Eu14Ga3As9P3 (R3)

The starting structure is that of Sr14Sn3As12 (R3), with Sr replaced by Eu, Sn replaced by Ga, and the As on one of its sites replaced by P.

Method
VASP relaxed the atoms and the lattice in PBE+U, with PBE PAW potentials (P, Ga_d, As, Eu), a 520 eV cutoff, Gaussian smearing of 0.1 eV, U = 6 eV on Eu f and 3×3×3 k-points along the computed cell's own vectors. The spins are collinear and spin–orbit coupling is left out, so no moment has an orbital part. An atom's moment is the part within a sphere round it, so the atoms' moments needn't add up to the cell's. In a test, a search of spin orders like the one below ended with antiparallel spins for three in four known antiferromagnets, and with parallel ones for seven in eight ferromagnets.

Computing times, on virtual CPUs of a shared Intel Xeon server
Method | k-points | Work | Runs | Total CPU time
PBE+U (VASP) | 3×3×3 | 1 cell of 29 atoms, relaxed | 7 | 100 h
A total includes any relaxation, mostly from another method's geometry, and further runs for band edges, spin states, other properties or references, whose cells and meshes can differ.

The PBE+U formation energy is against the pure elements, each relaxed by the same method, and has no fitted corrections. In a test on known compounds, such values lay typically 0.05 eV per atom from measured enthalpies, and over 0.18 in one case of ten. It doesn't show whether the crystal is stable against other compounds.

Results
Net spin moment of the 29-atom cell: PBE+U gives 97.08 μB
Formation energy: PBE+U gives −1.035 eV/atom
Volume: PBE+U gives 27.78 Å³ per atom

In PBE+U the state given has parallel spins, and no gap or one of under 0.1 eV. Its spins started with sizes of 7 μB on Eu. The crystal was first relaxed from a start with parallel spins, and two other patterns of signs were then tried at that geometry. The first state is the one given. The nearest other had antiparallel spins that don't cancel, with a net moment of 83.15 μB for this cell, and lay within 1 meV per atom of Eu of it, above or below. So small a difference leaves the true order open. The relaxation kept the symmetry of the atoms and their starting spins. Any distortions of under 0.02 Å were then averaged out.

Structure
The crystal is trigonal (R3). Its 29-atom cell in fractional coordinates:
a, b, c = 9.318, 9.318, 9.318 Å; α, β, γ = 86.91°, 86.91°, 86.91°
P 0.9675 0.8578 0.6021
P 0.6021 0.9675 0.8578
P 0.8578 0.6021 0.9675
Ga 0.9967 0.9967 0.9967
Ga 0.8448 0.8448 0.8448
Ga 0.5814 0.5814 0.5814
As 0.3413 0.592 0.707
As 0.707 0.3413 0.592
As 0.592 0.707 0.3413
As 0.3447 0.0834 0.4747
As 0.4747 0.3447 0.0834
As 0.0834 0.4747 0.3447
As 0.2261 0.8559 0.0985
As 0.0985 0.2261 0.8559
As 0.8559 0.0985 0.2261
Eu 0.2624 0.7755 0.4186
Eu 0.4186 0.2624 0.7755
Eu 0.7755 0.4186 0.2624
Eu 0.5447 0.661 0.9771
Eu 0.9771 0.5447 0.661
Eu 0.661 0.9771 0.5447
Eu 0.5372 0.0199 0.1705
Eu 0.1705 0.5372 0.0199
Eu 0.0199 0.1705 0.5372
Eu 0.2544 0.9143 0.7717
Eu 0.7717 0.2544 0.9143
Eu 0.9143 0.7717 0.2544
Eu 0.1792 0.1792 0.1792
Eu 0.3941 0.3941 0.3941

Spin moments in μB, in the same order of atoms:
PBE+U: −0.08 −0.08 −0.08 −0.02 −0.02 0.00 −0.06 −0.06 −0.06 −0.10 −0.10 −0.10 −0.09 −0.09 −0.09 6.71 6.71 6.71 6.72 6.72 6.72 6.72 6.72 6.72 6.71 6.71 6.71 6.71 6.71